Trigonal GaAlS3 from first principles

The starting structure is that of Ga2O3 (R-3c), with half of the Ga replaced by Al and O replaced by S in one ordered arrangement.

Our DFT code relaxed the cell in PBEsol, with our DFT code's soft PAW datasets, plane waves to 420 eV, Gaussian smearing of 0.02 eV. That geometry also served for the hybrid HSEsol (VASP). A copy was also relaxed with the machine-learned potential PET-OMat-S and r2SCAN+D4 (our DFT code).

Computing times, on virtual CPUs of a shared Intel Xeon (Granite Rapids) server
Method | k-points | One run
PBEsol (our DFT code) | 5×5×5 | 83 s on 1 CPU
r2SCAN+D4 (our DFT code) | 5×5×5 | 41 s on 1 CPU
HSEsol (VASP) | 3×3×3 | not given
PET-OMat-S | n/a | under 1 s on 1 CPU
One run is the wall time to compute the 10-atom cell from scratch, at fixed geometry with those k-points, plus any analysis of its bands, orbitals and charges, which differs between methods.

The HSEsol k-mesh misses a band edge, which was reached by a step of 0.22 eV along the PBEsol bands. The formation energy's elemental references include the S8 molecule. In r2SCAN+D4, the conduction edge lies off the points of symmetry and was only roughly located, which at times puts the electron mass 10% or more off. In PBEsol, the valence edge lies off the points of symmetry and was only roughly located, which at times puts the hole mass 10% or more off.

The crystal is trigonal, R3c (No. 161, hexagonal axes), with a = 6.074 Å, c = 16.433 Å. Its sites are Al 6a (0, 0, 0.1510); S 18b (0.3597, 0.0340, 0.0814); Ga 6a (0, 0, 0.3547). Al has 6 S at 2.38 to 2.44 Å; Ga has 6 S at 2.37 to 2.54 Å.

Band gap (eV): PBEsol gives 1.61, HSEsol gives 2.59, r2SCAN+D4 gives 2.08
Formation energy (eV/atom): PBEsol gives −0.848, PET-OMat-S gives −0.747, r2SCAN+D4 gives −1.013
Volume per atom (Å³): PBEsol gives 17.50, PET-OMat-S gives 18.11, r2SCAN+D4 gives 17.50
Mean static permittivity: PBEsol gives 19.7
Bulk modulus (GPa): PBEsol gives 99, PET-OMat-S gives 89, r2SCAN+D4 gives 105
Harmonic-mean electron mass (m_e): PBEsol gives 0.180, r2SCAN+D4 gives 0.504
Harmonic-mean hole mass (m_e): PBEsol gives 0.60, r2SCAN+D4 gives 0.63

In PBEsol the gap is indirect; the valence edge is mainly S p; the conduction edge is mainly Ga s and S s.

At 0 K, PBEsol finds no imaginary vibration at the zone centre.